Relaxed structures: Pt2Pd7

One point defect at a time was put into Pt2Pd7: Pd vacancy (next to 10 Pd and 2 Pt); Pt vacancy. The perfect cell has 27 atoms. Its lattice was held, and the atoms relaxed.

A neutral Pd vacancy (next to 10 Pd and 2 Pt) in Pt2Pd7 (P-31m), 27-atom cell, relaxed in r2SCAN:
26
Lattice="-7.1817 4.1464 0 -7.1817 -4.1464 0 -2.3939 4.1464 6.7881" pbc="T T T"
Pt -11.975 -1.356 0.034
Pt -7.176 -1.391 0.007
Pd -9.572 0 0.001
Pt -11.975 1.356 0.034
Pt -7.176 1.391 0.007
Pd -7.152 4.146 0.044
Pd -10.416 -1.356 2.265
Pd -7.977 0 2.269
Pd -10.416 1.356 2.265
Pd -5.588 1.435 2.266
Pd -12.769 2.711 2.266
Pd -7.953 2.784 2.275
Pd -10.379 4.146 2.269
Pd -7.953 5.509 2.275
Pd -8.776 -1.383 4.52
Pd -11.197 0 4.484
Pd -6.379 0 4.516
Pd -13.554 1.359 4.482
Pd -8.776 1.383 4.52
Pd -3.991 1.389 4.516
Pd -11.172 2.757 4.516
Pd -6.372 2.788 4.482
Pd -8.778 4.146 4.52
Pt -11.97 1.383 6.786
Pt -4.789 2.764 6.786
Pd -7.182 4.146 6.786

A neutral Pd vacancy (next to 10 Pd and 2 Pt) in Pt2Pd7 (P-31m), 27-atom cell, relaxed in PBEsol:
26
Lattice="-7.1307 4.1169 0 -7.1307 -4.1169 0 -2.3769 4.1169 6.7293" pbc="T T T"
Pt -7.124 -1.381 0.007
Pt -11.891 -1.348 0.032
Pd -9.507 0 0.001
Pt -11.891 1.348 0.032
Pt -7.124 1.381 0.007
Pd -7.102 4.117 0.041
Pd -7.921 0 2.249
Pd -10.339 1.348 2.246
Pd -5.547 1.422 2.246
Pd -12.678 2.695 2.246
Pd -3.209 2.769 2.246
Pd -10.304 4.117 2.249
Pd -7.897 2.763 2.254
Pd -7.897 5.471 2.254
Pd -11.117 0 4.447
Pd -13.458 1.351 4.446
Pd -6.327 2.766 4.446
Pd -8.714 -1.373 4.481
Pd -6.335 0 4.477
Pd -8.714 1.373 4.481
Pd -3.963 1.38 4.476
Pd -11.094 2.737 4.476
Pd -8.713 4.117 4.479
Pt -4.754 2.744 6.727
Pd -7.131 4.117 6.727
Pt -4.754 5.489 6.727

A neutral Pt vacancy in Pt2Pd7 (P-31m), 27-atom cell, relaxed in r2SCAN:
{"group": "R32", "cell": {"a": 8.293, "c": 20.364}, "sites": [["Pd", "9d", 0, 0.6757, 0], ["Pd", "18f", 0.1076, 0.2183, 0.8908], ["Pd", "18f", 0.1102, 0.8879, 0.2218], ["Pd", "18f", 0.1105, 0.5552, 0.2223], ["Pt", "6c", 0, 0, 0.3333], ["Pt", "9d", 0, 0.3307, 0]]}

A neutral Pt vacancy in Pt2Pd7 (P-31m), 27-atom cell, relaxed in PBEsol:
{"group": "R32", "cell": {"a": 8.234, "c": 20.188}, "sites": [["Pd", "9d", 0, 0.6747, 0], ["Pd", "18f", 0.1079, 0.2185, 0.8907], ["Pd", "18f", 0.1103, 0.5551, 0.2223], ["Pd", "18f", 0.1104, 0.8881, 0.2218], ["Pt", "6c", 0, 0, 0.3333], ["Pt", "9d", 0, 0.3305, 0]]}
